Relaxed structures: NaPt2Se3

In NaPt2Se3, every Se atom was replaced by S or Te. Each began in the structure of NaPt2Se3, and the atoms and the lattice relaxed within its symmetry.

NaPt2Se3 (R-3m), relaxed in HSE06 (our DFT code):
{"group": "R-3m", "cell": {"a": 7.386, "c": 17.821}, "sites": [["Na", "6c", 0, 0, 0.205], ["Pt", "3a", 0, 0, 0], ["Pt", "9e", 0, 0.5, 0], ["Se", "18h", 0.0062, 0.5031, 0.2636]]}

NaPt2Se3 (R-3m), relaxed in r2SCAN+SOC (our DFT code):
{"group": "R-3m", "cell": {"a": 7.398, "c": 17.586}, "sites": [["Na", "6c", 0, 0, 0.2056], ["Pt", "3a", 0, 0, 0], ["Pt", "9e", 0, 0.5, 0], ["Se", "18h", 0.007, 0.5035, 0.2618]]}

NaPt2Se3 (R-3m), relaxed in r2SCAN0 (VASP):
{"group": "R-3m", "cell": {"a": 7.323, "c": 17.633}, "sites": [["Na", "6c", 0, 0, 0.2044], ["Pt", "3a", 0, 0, 0], ["Pt", "9e", 0, 0.5, 0], ["Se", "18h", 0.0059, 0.5029, 0.2622]]}

NaPt2Se3 (R-3m), relaxed in vdW-DF2 (SIESTA):
{"group": "R-3m", "cell": {"a": 7.7, "c": 17.74}, "sites": [["Na", "6c", 0, 0, 0.2101], ["Pt", "3a", 0, 0, 0], ["Pt", "9e", 0, 0.5, 0], ["Se", "18h", 0.0073, 0.5037, 0.2572]]}

NaPt2S3 (R-3m), relaxed in HSE06 (our DFT code):
{"group": "R-3m", "cell": {"a": 7.048, "c": 17.448}, "sites": [["Na", "6c", 0, 0, 0.195], ["Pt", "3a", 0, 0, 0], ["Pt", "9e", 0, 0.5, 0], ["S", "18h", 0.0057, 0.5028, 0.2662]]}

NaPt2S3 (R-3m), relaxed in LDA (VASP):
{"group": "R-3m", "cell": {"a": 7.019, "c": 16.473}, "sites": [["Na", "6c", 0, 0, 0.1973], ["Pt", "3a", 0, 0, 0], ["Pt", "9e", 0, 0.5, 0], ["S", "18h", 0.0075, 0.5038, 0.2628]]}

NaPt2S3 (R-3m), relaxed in r2SCAN+SOC (our DFT code):
{"group": "R-3m", "cell": {"a": 7.062, "c": 17.205}, "sites": [["Na", "6c", 0, 0, 0.1959], ["Pt", "3a", 0, 0, 0], ["Pt", "9e", 0, 0.5, 0], ["S", "18h", 0.0067, 0.5034, 0.2645]]}

NaPt2S3 (R-3m), relaxed in r2SCAN0 (VASP):
{"group": "R-3m", "cell": {"a": 7.0, "c": 17.243}, "sites": [["Na", "6c", 0, 0, 0.1958], ["Pt", "3a", 0, 0, 0], ["Pt", "9e", 0, 0.5, 0], ["S", "18h", 0.0055, 0.5027, 0.2648]]}

NaPt2S3 (R-3m), relaxed in vdW-DF2 (SIESTA):
{"group": "R-3m", "cell": {"a": 7.319, "c": 17.238}, "sites": [["Na", "6c", 0, 0, 0.1982], ["Pt", "3a", 0, 0, 0], ["Pt", "9e", 0, 0.5, 0], ["S", "18h", 0.0077, 0.5038, 0.2608]]}

NaPt2Te3 (R-3m), relaxed in PBEsol (our DFT code):
{"group": "R-3m", "cell": {"a": 7.95, "c": 17.91}, "sites": [["Na", "6c", 0, 0, 0.2221], ["Pt", "3a", 0, 0, 0], ["Pt", "9e", 0, 0.5, 0], ["Te", "18h", 0.0083, 0.5041, 0.2611]]}

NaPt2Te3 (R-3m), relaxed in r2SCAN (our DFT code):
{"group": "R-3m", "cell": {"a": 7.955, "c": 18.539}, "sites": [["Na", "6c", 0, 0, 0.2244], ["Pt", "3a", 0, 0, 0], ["Pt", "9e", 0, 0.5, 0], ["Te", "18h", 0.0072, 0.5036, 0.2621]]}

NaPt2Te3 (R-3m), relaxed in LDA (VASP):
{"group": "R-3m", "cell": {"a": 7.908, "c": 17.498}, "sites": [["Na", "6c", 0, 0, 0.2232], ["Pt", "3a", 0, 0, 0], ["Pt", "9e", 0, 0.5, 0], ["Te", "18h", 0.0084, 0.5042, 0.2594]]}

NaPt2Te3 (R-3m), relaxed in r2SCAN+SOC (our DFT code):
{"group": "R-3m", "cell": {"a": 7.956, "c": 18.547}, "sites": [["Na", "6c", 0, 0, 0.2246], ["Pt", "3a", 0, 0, 0], ["Pt", "9e", 0, 0.5, 0], ["Te", "18h", 0.0074, 0.5037, 0.2622]]}

NaPt2Te3 (R-3m), relaxed in r2SCAN0 (VASP):
{"group": "R-3m", "cell": {"a": 7.866, "c": 18.636}, "sites": [["Na", "6c", 0, 0, 0.2222], ["Pt", "3a", 0, 0, 0], ["Pt", "9e", 0, 0.5, 0], ["Te", "18h", 0.0063, 0.5032, 0.2627]]}

NaPt2Te3 (R-3m), relaxed in vdW-DF2 (SIESTA):
{"group": "R-3m", "cell": {"a": 8.302, "c": 18.848}, "sites": [["Na", "6c", 0, 0, 0.2314], ["Pt", "3a", 0, 0, 0], ["Pt", "9e", 0, 0.5, 0], ["Te", "18h", 0.0071, 0.5036, 0.258]]}

NaPt2S3 (R-3m), held on the lattice of NaPt2Se3, relaxed in HSE06 (our DFT code):
{"group": "R-3m", "cell": {"a": 7.386, "c": 17.822}, "sites": [["Na", "6c", 0, 0, 0.1948], ["Pt", "3a", 0, 0, 0], ["Pt", "9e", 0, 0.5, 0], ["S", "18h", 0.0092, 0.5046, 0.2737]]}

NaPt2S3 (R-3m), held on the lattice of NaPt2Se3, relaxed in PBEsol (our DFT code):
{"group": "R-3m", "cell": {"a": 7.398, "c": 17.24}, "sites": [["Na", "6c", 0, 0, 0.196], ["Pt", "3a", 0, 0, 0], ["Pt", "9e", 0, 0.5, 0], ["S", "18h", 0.0111, 0.5056, 0.2729]]}

NaPt2S3 (R-3m), held on the lattice of NaPt2Se3, relaxed in r2SCAN (our DFT code):
{"group": "R-3m", "cell": {"a": 7.4, "c": 17.562}, "sites": [["Na", "6c", 0, 0, 0.1951], ["Pt", "3a", 0, 0, 0], ["Pt", "9e", 0, 0.5, 0], ["S", "18h", 0.0105, 0.5053, 0.2719]]}

NaPt2S3 (R-3m), held on the lattice of NaPt2Se3, relaxed in LDA (VASP):
{"group": "R-3m", "cell": {"a": 7.361, "c": 16.74}, "sites": [["Na", "6c", 0, 0, 0.1965], ["Pt", "3a", 0, 0, 0], ["Pt", "9e", 0, 0.5, 0], ["S", "18h", 0.0111, 0.5056, 0.271]]}

NaPt2S3 (R-3m), held on the lattice of NaPt2Se3, relaxed in r2SCAN+SOC (our DFT code):
{"group": "R-3m", "cell": {"a": 7.398, "c": 17.583}, "sites": [["Na", "6c", 0, 0, 0.195], ["Pt", "3a", 0, 0, 0], ["Pt", "9e", 0, 0.5, 0], ["S", "18h", 0.0105, 0.5052, 0.2719]]}

NaPt2S3 (R-3m), held on the lattice of NaPt2Se3, relaxed in r2SCAN0 (VASP):
{"group": "R-3m", "cell": {"a": 7.323, "c": 17.639}, "sites": [["Na", "6c", 0, 0, 0.1932], ["Pt", "3a", 0, 0, 0], ["Pt", "9e", 0, 0.5, 0], ["S", "18h", 0.0087, 0.5043, 0.272]]}

NaPt2S3 (R-3m), held on the lattice of NaPt2Se3, relaxed in vdW-DF2 (SIESTA):
{"group": "R-3m", "cell": {"a": 7.701, "c": 17.742}, "sites": [["Na", "6c", 0, 0, 0.1999], ["Pt", "3a", 0, 0, 0], ["Pt", "9e", 0, 0.5, 0], ["S", "18h", 0.012, 0.506, 0.2688]]}
